Relaxed structures: ScSbSe2Te

In a sheet of ScSbSe2Te, every Sb atom was replaced by As, In or Bi. Each began in the structure of ScSbSe2Te, and the atoms and the in-plane lattice relaxed within its symmetry.

A sheet of ScAsSe2Te, relaxed in PBEsol (GPAW):
5
Lattice="3.8766 0 0 -1.9383 3.3573 0 0 0 19.4688" pbc="T T F"
Te 0 0 6.636
As 1.938 1.119 8.237
Se 0 2.238 9.971
Sc 0 0 11.707
Se 1.938 1.119 13.016

A sheet of ScInSe2Te, unstable to distortion according to a learned potential, relaxed in PBEsol (GPAW):
5
Lattice="3.984 0 0 -1.992 3.4502 0 0 0 19.7257" pbc="T T F"
Te 0 0 6.728
In 1.992 1.15 8.313
Se 0 2.3 10.168
Sc 0 0 11.901
Se 1.992 1.15 13.135

A sheet of ScBiSe2Te, relaxed in PBEsol (GPAW):
5
Lattice="4.0433 0 0 -2.0217 3.5016 0 0 0 19.9943" pbc="T T F"
Te 0 0 6.611
Bi 2.022 1.167 8.456
Se 0 2.334 10.446
Sc 0 0 12.117
Se 2.022 1.167 13.323

A sheet of ScAsSe2Te, held on the lattice of ScSbSe2Te, relaxed in PBEsol (GPAW):
5
Lattice="3.994 0 0 -1.997 3.4589 0 0 0 19.7911" pbc="T T F"
Te 0 0 6.885
As 1.997 1.153 8.434
Se 0 2.306 10.133
Sc 0 0 11.833
Se 1.997 1.153 13.069
